Tetragonal FeRh2Al from first principles

This crystal was derived from FeRh2In (P4/mmm) by replacing In by Al.

How was it computed?
PBEsol: plane-wave DFT (VASP), gave the structure
PET-OMat-S: machine-learned potential, relaxed for itself
SCAN+rVV10: meta-GGA DFT (VASP), at the PBEsol geometry

Computing times, on virtual CPUs of a shared AMD EPYC server
Method | k-points | One run
PBEsol (VASP) | 12×12×6 | not given
SCAN+rVV10 (VASP) | 12×12×6 | not given
r2SCAN+rVV10 (VASP) | 12×12×6 | not given
RPA@PBEsol (VASP) | n/a | not given
PET-OMat-S | n/a | under 1 s on 1 CPU
PBEsol+DMFT (w2dynamics) | 20×20×10 | 12 min on 8 CPUs
One run is the wall time to compute the 4-atom cell from scratch, at fixed geometry with those k-points, plus any analysis of its bands, orbitals and charges, which differs between methods. The RPA's time for a cell covers about twenty starts of its program, on the primitive cell and several k-meshes, which count as one run. DMFT's k-points and times are for primitive cells, which can have fewer atoms, and one run covers its bands and all the iterations of its loop.

The anisotropy is the energy with the spins across an axis, as a mean over such directions, less that with them along it. Here that axis is the crystal's main axis of symmetry. It is the spin-orbit part alone, with no dipolar or shape energy, for a perfectly ordered crystal at 0 K, from the magnetic force theorem on a finer k-mesh than the one listed (in the first method, 22×22×11). In tests on 17 metals, PBEsol gave the measured sign for 16, but came within a factor of two for only 10. SCAN+rVV10 is the meta-GGA SCAN with nonlocal correlation for dispersion forces. Bulk FeRh2Al was computed with parallel spins. At its relaxed geometry under PBEsol, the lower of two antiparallel starts ends within 15 meV per magnetic atom, so the true order is left open.

Where are the atoms?
The crystal is tetragonal (P4/mmm). Its primitive cell in POSCAR format:
FeRh2Al
1.0
2.9557 0 0
0 2.9557 0
0 0 5.9702
Fe Rh Al
1 2 1
Direct
0.5 0.5 0
0 0 0.2525
0 0 0.7475
0.5 0.5 0.5

What does the calculation predict?
Property | Method and value
Formation energy (eV/atom) | PBEsol gives −0.543, PET-OMat-S gives −0.575
Spin moment per atom (μB) | PBEsol gives 1.05, SCAN+rVV10 gives 1.10
Volume per atom (Å³) | PBEsol gives 13.04, PET-OMat-S gives 13.55
Magnetocrystalline anisotropy (positive for an easy axis), in meV/atom | PBEsol gives 0.010

It has no band gap in PBEsol, and the states at the Fermi level are mainly Fe d and Rh d. Dynamical mean-field theory (PBEsol+DMFT in w2dynamics; U = 6.6 eV and J = 0.82 eV on Fe d; U = 4.5 eV and J = 0.67 eV on Rh d) describes the paramagnet at 600 K. Such results depend on U and J. The paramagnet is a bad metal, in which d electrons of Fe scatter too strongly to form quasiparticles, so it has no mass enhancement. It has unscreened d moments of up to 3.0 μB.

What is known of its stability?
At 0 K, PBEsol finds no imaginary vibration at the zone centre. The RPA's numerical error is about 5 meV per atom in a crystal with a clear gap and 15 in one without (40 in a magnetic metal), or at times three times that, so it doesn't resolve smaller differences. Its formation energies count from magnetic elements whose own energies can be 0.1 to 0.2 eV per atom off. In RPA@PBEsol (VASP), at the PBEsol geometry and so with some strain energy, this crystal's formation energy from the elements is −0.643 eV/atom.